Relaxed structures: CuZn2Te3

In CuZn2Te3 at 2 GPa, every Cu atom was replaced by Ca, Cd or Sn. Each began in the structure of CuZn2Te3, and the atoms and the lattice relaxed at 2 GPa within its symmetry.

CaZn2Te3 (P3m1), at 2 GPa, relaxed in PBE (GPAW):
{"group": "P3m1", "cell": {"a": 4.401, "c": 11.456}, "sites": [["Ca", "1a", 0, 0, 0.9908], ["Te", "1a", 0, 0, 0.7236], ["Te", "1b", "1/3", "2/3", 0.419], ["Te", "1c", "2/3", "1/3", 0.1191], ["Zn", "1b", "1/3", "2/3", 0.6485], ["Zn", "1c", "2/3", "1/3", 0.349]]}

SnZn2Te3 (P3m1), at 2 GPa, relaxed in PBE (GPAW):
{"group": "P3m1", "cell": {"a": 4.299, "c": 12.102}, "sites": [["Sn", "1a", 0, 0, 0.9928], ["Te", "1a", 0, 0, 0.7127], ["Te", "1b", "1/3", "2/3", 0.4192], ["Te", "1c", "2/3", "1/3", 0.1297], ["Zn", "1b", "1/3", "2/3", 0.6421], ["Zn", "1c", "2/3", "1/3", 0.3534]]}
